Computed properties of AlSc3Ru2 (P4/mmm)

AlSc3Ru2 was derived from MgSc3Ru2 (P4/mmm) by replacing Mg by Al.

How was it computed?
We optimised the atoms and lattice with plane-wave r2SCAN in our DFT code, keeping the symmetry. For comparison we relaxed it with PBEsol (our DFT code).

Computing times, on virtual CPUs of a shared AMD EPYC server
Method | k-points | One run
r2SCAN (our DFT code) | 12×12×4 | 33 s on 1 CPU
PBEsol (our DFT code) | 12×12×4 | 29 s on 1 CPU
revTPSS (VASP) | 12×12×4 | not given
HSE06 (our DFT code) | 10×10×3 | 40 s on 4 CPUs
PBEsol+DMFT (w2dynamics) | 12×12×4 | not given
One run is the wall time to compute the 6-atom cell from scratch, at fixed geometry with those k-points, plus any analysis of its bands, orbitals and charges, which differs between methods. DMFT's k-points and times are for primitive cells, which can have fewer atoms, and one run covers its bands and all the iterations of its loop.

The plasma energy is the unscreened one, from the bands' slopes on the Fermi surface, which was sampled on a fine grid of its own, and not on the k-mesh. It is not the plasmon's energy, which is shifted by transitions between bands. Among metals that have been measured, Drude fits to optical data mostly come within 10% of such values for simple and noble metals. They are up to about 40% lower for transition metals and their compounds, and lower still for strongly correlated ones. The mean over directions is a root mean square. The resistivity is only the part that phonons cause in a perfect, ordered crystal, by the Boltzmann equation with harmonic phonons and no thermal expansion. In tests, half of 74 compounds measured 1.1 to 2 times r2SCAN's value, or 1.2 to 2.1 times PBEsol's, in part from their defects. A quarter measured more, carbides often several times as much, and a few about a third less than was computed. The mean over directions is the inverse of the mean conductivity, and is near a polycrystal's value.

Where are the atoms?
The crystal is tetragonal (P4/mmm). Its primitive cell in POSCAR format:
AlSc3Ru2
1.0
3.2637 0 0
0 3.2637 0
0 0 9.8053
Al Sc Ru
1 3 2
Direct
0.5 0.5 0.5
0 0 0
0 0 0.312
0 0 0.688
0.5 0.5 0.1661
0.5 0.5 0.8339

What does the calculation predict?
Property | Method and value
Formation energy (eV/atom) | r2SCAN gives −0.639, PBEsol gives −0.564
Volume per atom (Å³) | r2SCAN gives 17.41, PBEsol gives 16.97
Resistivity from phonons at 300 K (mean over directions), in μΩ cm | r2SCAN gives 9.9, PBEsol gives 9.5
Drude plasma energy (mean over directions), in eV | r2SCAN gives 5.03, PBEsol gives 5.17

It has no band gap in r2SCAN, and the states at the Fermi level are mainly Sc d and Ru d. It has none in HSE06 either. Dynamical mean-field theory (PBEsol+DMFT in w2dynamics; U = 4.7 eV and J = 0.62 eV on Ru d) describes the paramagnet at 600 K. Such results depend on U and J. The paramagnet is a Fermi liquid. It has a mass enhancement of 1.0 and no large unscreened d moment.

What is known of its stability?
At 0 K, r2SCAN finds no imaginary vibration in a supercell of 192 atoms.